Crystal record: HgSb2Te2Cl2 (C2/m)

HgSb2Te2Cl2 was derived from HgSb2Se2Cl2 (C2/m) by replacing Se by Te.

Method
We optimised the atoms and lattice with plane-wave r2SCAN in our DFT code, keeping the symmetry. We then ran the hybrid HSE06 (our DFT code) on the result. For comparison we relaxed it with PBEsol (our DFT code) and the machine-learned potential PET-OMat-S.

Computing times, on virtual CPUs of a shared AMD EPYC server
Method | k-points | One run
r2SCAN (our DFT code) | 7×4×7 | 96 s on 1 CPU
PBEsol (our DFT code) | 7×4×7 | 50 s on 1 CPU
rSCAN (VASP) | 7×4×7 | not given
DD-r2SCANH (our DFT code) | 4×2×4 | 57 s on 2 CPUs
HSE06 (our DFT code) | 4×2×4 | 82 s on 1 CPU
PET-OMat-S | n/a | under 1 s on 1 CPU
One run is the wall time to compute the 7-atom cell from scratch, at fixed geometry with those k-points, plus any analysis of its bands, orbitals and charges, which differs between methods. One run of DD-r2SCANH (our DFT code) leaves out the run for its permittivity. Semilocal runs correct the energies, forces and stresses of HSE06 (our DFT code) for a coarse k-mesh, and a single run's time leaves them out.

Spin-orbit coupling is left out of the properties listed below, though the crystal holds Hg, Sb and Te. The HSE06 k-mesh is coarse, which can put its gap about 0.05 eV off.

Properties
Band gap (eV): r2SCAN gives 0.79, HSE06 gives 1.05, PBEsol gives 0.43
Formation energy (eV/atom): r2SCAN gives −0.419, PBEsol gives −0.362, PET-OMat-S gives −0.447
Volume per atom (Å³): r2SCAN gives 31.47, PBEsol gives 29.06, PET-OMat-S gives 33.55
Bulk modulus (GPa): PBEsol gives 20
Harmonic-mean electron mass (m_e): r2SCAN gives 0.172, HSE06 gives 0.155, PBEsol gives 0.115
Shear modulus (GPa): PBEsol gives 7
Debye temperature from elasticity (K): PBEsol gives 117

MS-PBEl in the program VASP has no result, as its relaxation didn't settle in 14 steps.

Stability
At 0 K, r2SCAN finds a vibration that is very soft or unstable, though PBEsol finds no imaginary vibration at the zone centre.

Structure
The crystal is monoclinic (C2/m). Its primitive cell in POSCAR format:
HgSb2Te2Cl2
1.0
-4.1472 0 0
0 -2.1362 6.9975
2.0736 7.502 0.289
Cl Te Sb Hg
2 2 2 1
Direct
0.4088 0.2918 0.8176
0.5912 0.7082 0.1824
0.2982 0.7459 0.5963
0.7018 0.2541 0.4037
0.1263 0.4637 0.2525
0.8737 0.5363 0.7475
0 0 0